Relaxed structures: Be12Ti

In Be12Ti, every Ti atom was replaced by V or Ta. Each began in the structure of Be12Ti, and the atoms and the lattice relaxed within its symmetry.

Be12V (I4/mmm), spin-polarized, relaxed in r2SCAN (VASP):
{"group": "I4/mmm", "cell": {"a": 7.22, "c": 4.138}, "sites": [["Be", "8f", 0.25, 0.25, 0.25], ["Be", "8i", 0, 0.349, 0], ["Be", "8j", 0, 0.2117, 0.5], ["V", "2a", 0, 0, 0]]}

Be12V (I4/mmm), spin-polarized, relaxed in PBEsol (VASP):
{"group": "I4/mmm", "cell": {"a": 7.189, "c": 4.129}, "sites": [["Be", "8f", 0.25, 0.25, 0.25], ["Be", "8i", 0, 0.3488, 0], ["Be", "8j", 0, 0.2113, 0.5], ["V", "2a", 0, 0, 0]]}

Be12Ta (I4/mmm), relaxed in r2SCAN (VASP):
{"group": "I4/mmm", "cell": {"a": 7.302, "c": 4.205}, "sites": [["Be", "8f", 0.25, 0.25, 0.25], ["Be", "8i", 0, 0.3522, 0], ["Be", "8j", 0, 0.2158, 0.5], ["Ta", "2a", 0, 0, 0]]}
